CuAlPBr (R3m)

This crystal was modelled from CuInPBr (R3m; itself made from HgTe by substitution) by replacing In by Al.

We optimised the atoms and lattice with plane-wave rev-vdW-DF2 in VASP, keeping the symmetry.

Computing times, on virtual CPUs of a shared server
Method | k-points | One run
rev-vdW-DF2 (VASP) | 10×10×10 | 2 min on 1 CPU
One run is the wall time to compute the 4-atom cell from scratch, at fixed geometry with those k-points, plus any analysis of its bands, orbitals and charges, which differs between methods.

The density of states is a broadened average over interpolated bands, and can be 20% or more from the value at the Fermi level itself. The formation energy's elemental references include the Br2 molecule and orthorhombic P. The Fermi velocity is from interpolated bands, which at times puts it 10 to 20% too low.

The crystal is trigonal, R3m (No. 160, hexagonal axes), with a = 3.744 Å, c = 20.419 Å. Its sites are P 3a (0, 0, 0.6457); Cu 3a (0, 0, 0.9473); Br 3a (0, 0, 0.1222); Al 3a (0, 0, 0.5347).

Property | rev-vdW-DF2
Formation energy (eV/atom) | −0.190
Volume per atom (Å³) | 20.65
Density of states at E_F (states/eV per atom) | 0.43
Mean Fermi velocity (10⁵ m/s) | 5.0

It has no band gap in rev-vdW-DF2.